Computed properties of Ta3Mo5 (P4mm)

The starting structure is a calculated one from the Alexandria database (agm003261888).

How was it computed?
We optimised the atoms and lattice with plane-wave r2SCAN in our DFT code, keeping the symmetry. For comparison we relaxed it with PBEsol (our DFT code).

Computing times, on virtual CPUs of a shared AMD EPYC server
Method | k-points | One run
r2SCAN (our DFT code) | 12×12×3 | 58 s on 1 CPU
PBEsol (our DFT code) | 12×12×3 | 44 s on 1 CPU
LAK (VASP) | 12×12×3 | not given
TM (VASP) | 12×12×3 | not given
HSE06 (our DFT code) | 10×10×3 | 57 s on 6 CPUs
HSEsol+SOC (our DFT code) | 10×10×3 | 3.3 min on 16 CPUs
One run is the wall time to compute the 8-atom cell from scratch, at fixed geometry with those k-points, plus any analysis of its bands, orbitals and charges, which differs between methods.

The resistivity is only the part that phonons cause in a perfect, ordered crystal, by the Boltzmann equation with harmonic phonons and no thermal expansion. In tests, half of 74 compounds measured 1.1 to 2 times r2SCAN's value, or 1.2 to 2.1 times PBEsol's, in part from their defects. A quarter measured more, carbides often several times as much, and a few about a third less than was computed. Spin-orbit coupling is left out, and can matter with Ta: in tests with Ta, W, Re, Ir and Pt, leaving it out put the resistivity 4 to 36% low. The mean over directions is the inverse of the mean conductivity, and is near a polycrystal's value.

What does the calculation predict?
Formation energy (eV/atom): r2SCAN gives −0.135, PBEsol gives −0.128
Volume per atom (Å³): r2SCAN gives 16.43, PBEsol gives 16.10
Resistivity from phonons at 300 K (mean over directions), in μΩ cm: r2SCAN gives 6.71, PBEsol gives 6.02
Bulk modulus (GPa): PBEsol gives 255

It has no band gap in r2SCAN, and the states at the Fermi level are mainly Mo d and Ta d. It has none in HSE06 or HSEsol+SOC either. The machine-learned potential PET-MAD-S 1.6 disagrees on the bulk modulus, giving 176 GPa.

What is known of its stability?
At 0 K, r2SCAN finds no imaginary vibration in a supercell of 256 atoms.

Where are the atoms?
The crystal is tetragonal (P4mm). Its primitive cell in POSCAR format:
Ta3Mo5
1.0
3.1903 0 0
0 3.1903 0
0 0 12.9156
Mo Ta
5 3
Direct
0 0 0.5108
0 0 0.7534
0.5 0.5 0.1245
0.5 0.5 0.6288
0.5 0.5 0.8703
0 0 0.0001
0 0 0.2477
0.5 0.5 0.3844